Magnetic moments of K2Fe5Sn3 (I4/mmm)

The starting structure is that of K2Mg5Sn3 (I4/mmm), with Mg replaced by Fe.

Method
VASP relaxed the atoms and the lattice in PBE, with PBE PAW potentials (K_sv, Fe_pv, Sn_d), a 520 eV cutoff, Gaussian smearing of 0.1 eV and 6×6×6 k-points along the computed cell's own vectors. The spins are collinear and spin–orbit coupling is left out, so no moment has an orbital part. An atom's moment is the part within a sphere round it, so the atoms' moments needn't add up to the cell's. In a test, such moments on V to Ni lay typically 0.2 to 0.4 μB from measured ordered moments. In a test, a search of spin orders like the one below ended with antiparallel spins for three in four known antiferromagnets, and with parallel ones for seven in eight ferromagnets.

Computing times, on virtual CPUs of a shared Intel Xeon server
Method | k-points | Work | Runs | Total CPU time
PBE (VASP) | 6×6×6 | 1 cell of 10 atoms, relaxed | 7 | 3.5 h
A total includes any relaxation, mostly from another method's geometry, and further runs for band edges, spin states, other properties or references, whose cells and meshes can differ.

A machine-learned potential finds that the relaxed structure, once disturbed, distorts and gains about 50 meV per atom or more. The PBE formation energy is against the pure elements, each relaxed by the same method, and has no fitted corrections. In a test on known compounds, such values lay typically 0.05 eV per atom from measured enthalpies, and over 0.18 in one case of ten.

Structure
The crystal is tetragonal (I4/mmm). Its 10-atom cell in JSON:
{"lattice_angstrom": [[0.0, -4.519, 0.0], [-4.519, 0.0, 0.0], [2.2595, -2.2595, -10.9212]], "species": ["K", "K", "Fe", "Fe", "Fe", "Fe", "Fe", "Sn", "Sn", "Sn"], "fractional": [[0.8097, 0.1903, 0.3807], [0.1903, 0.8097, 0.6193], [0.4411, 0.0589, 0.1179], [0.9411, 0.5589, 0.1179], [0.5589, 0.9411, 0.8821], [0.0589, 0.4411, 0.8821], [0.5, 0.5, 0.0], [0.0, 0.0, 0.0], [0.3747, 0.6253, 0.2505], [0.6253, 0.3747, 0.7495]]}

Spin moments in μB, in the same order of atoms:
PBE: 0.00 0.00 2.35 2.35 2.35 2.35 2.33 −0.14 −0.11 −0.11

Results
Net spin moment of the 10-atom cell: PBE gives 11.33 μB
Formation energy: PBE gives 0.137 eV/atom
Volume: PBE gives 22.30 Å³ per atom

In PBE the state given has parallel spins, and no gap or one of under 0.1 eV. Its spins started with sizes of 3 μB on Fe. The crystal was first relaxed from a start with parallel spins, and two other patterns of signs were then tried at that geometry. The first state is the one given. The nearest other had antiparallel spins that cancel, and lay within 1 meV per atom of Fe of it, above or below. So small a difference leaves the true order open. The relaxation kept the symmetry of the atoms and their starting spins. Any distortions of under 0.02 Å were then averaged out.

As the formation energy is positive, the crystal is unstable against its elements in this method.